Relaxed structures: GaAlNP

One point defect at a time was put into GaAlNP: P vacancy; Ga vacancy. The perfect cell has 32 atoms. Its lattice was held, and the atoms relaxed.

A neutral P vacancy in GaAlNP (Pmm2), 32-atom cell, relaxed in PBEsol (VASP):
{"group": "Fmm2", "cell": {"a": 13.952, "b": 14.121, "c": 9.79}, "sites": [["Al", "8c", 0, 0.1013, 0.5861], ["Al", "8c", 0, 0.1327, 0.1052], ["Al", "16e", 0.2492, 0.1236, 0.5961], ["Ga", "8d", 0.0945, 0, 0.9045], ["Ga", "8d", 0.1335, 0, 0.3896], ["Ga", "16e", 0.124, 0.2489, 0.8998], ["N", "16e", 0.124, 0.1276, 0.013], ["N", "16e", 0.1266, 0.1241, 0.5], ["P", "4a", 0, 0, 0.2487], ["P", "8b", 0.25, 0.25, 0.2488], ["P", "8c", 0, 0.2305, 0.7459], ["P", "8d", 0.2285, 0, 0.7534]]}

A neutral Ga vacancy in GaAlNP (Pmm2), 32-atom cell, relaxed in PBEsol (VASP):
{"group": "Fmm2", "cell": {"a": 13.952, "b": 14.121, "c": 9.79}, "sites": [["Al", "16e", 0.1215, 0.1203, 0.7201], ["Al", "16e", 0.1216, 0.1281, 0.2185], ["Ga", "4a", 0, 0, 0.5131], ["Ga", "8b", 0.25, 0.25, 0.0268], ["Ga", "8c", 0, 0.2473, 0.5222], ["Ga", "8d", 0.2366, 0, 0.0236], ["N", "8c", 0, 0.1215, 0.6219], ["N", "8c", 0, 0.147, 0.1439], ["N", "16e", 0.2495, 0.1219, 0.6325], ["P", "8d", 0.083, 0, 0.8848], ["P", "8d", 0.1342, 0, 0.3696], ["P", "16e", 0.1271, 0.2467, 0.8738]]}
